Triclinic I8Br3Cl from first principles

I8Br3Cl was modelled from I2Br (C2) by replacing 25% of the Br by Cl in an ordered pattern.

Structure relaxed by rVV10 in our DFT code. Relaxed separately: the hybrid HSE06+D3(BJ) (our DFT code).

Computing times, on virtual CPUs of a shared AMD EPYC server
Method | k-points | One run
rVV10 (our DFT code) | 4×4×4 | 96 s on 2 CPUs
r2SCAN+D3(BJ) (our DFT code) | 4×4×4 | 71 s on 2 CPUs
HSE06+D3(BJ) (our DFT code) | 3×3×3 | 2.5 min on 2 CPUs
HSE06+D3(BJ) (VASP) | 3×2×3 | not given
One run is the wall time to compute the 12-atom cell from scratch, at fixed geometry with those k-points, plus any analysis of its bands, orbitals and charges, which differs between methods. Semilocal runs correct the energies, forces and stresses of HSE06+D3(BJ) (our DFT code) for a coarse k-mesh, and a single run's time leaves them out.

Spin-orbit coupling is left out of the properties listed below, though the crystal holds I. The formation energy's elemental references include the Br2 molecule and the I2 molecule. HSE06+D3(BJ) (our DFT code): In tests on layered crystals, this functional made a layer's own lattice about 1% too small, and put the layers about 3% too close. The HSE06+D3(BJ) k-mesh is coarse, which can put its gap about 0.05 eV off. The geometry comes from the rVV10 functional, which tends to make lattice constants too large, by up to about 3%.

data_I8Br3Cl
_symmetry_space_group_name_H-M 'P1'
_symmetry_Int_Tables_number 1
_cell_length_a 5.303
_cell_length_b 6.927
_cell_length_c 12.989
_cell_angle_alpha 86.31
_cell_angle_beta 78.56
_cell_angle_gamma 89.74
loop_
_atom_site_label
_atom_site_fract_x
_atom_site_fract_y
_atom_site_fract_z
Cl1 0.3196 0.4928 0.6685
Br1 0.8335 0.9794 0.6687
Br2 0.5035 0.0125 0.3359
Br3 0.0046 0.5236 0.3324
I1 0.9379 0.9994 0.9996
I2 0.4481 0.4961 0.9946
I3 0.3806 0.7465 0.5036
I4 0.8842 0.2536 0.5026
I5 0.8895 0.5082 0.8221
I6 0.3912 0.0087 0.8258
I7 0.2173 0.9891 0.1739
I8 0.7257 0.4901 0.1721

Property | rVV10 | HSE06+D3(BJ)
Band gap (eV) | 0.91 | 2.04
Formation energy (eV/atom) | −0.512 | −0.450
Volume per atom (Å³) | 38.89 | 37.82
Bulk modulus (GPa) | 13 | n/a

In rVV10 the gap is indirect; the valence edge is mainly I p and Br p; the conduction edge is mainly I p. BEEF-vdW in the program VASP has no result, as it relaxes the crystal to another structure.

At 0 K, rVV10 finds no imaginary vibration at the zone centre.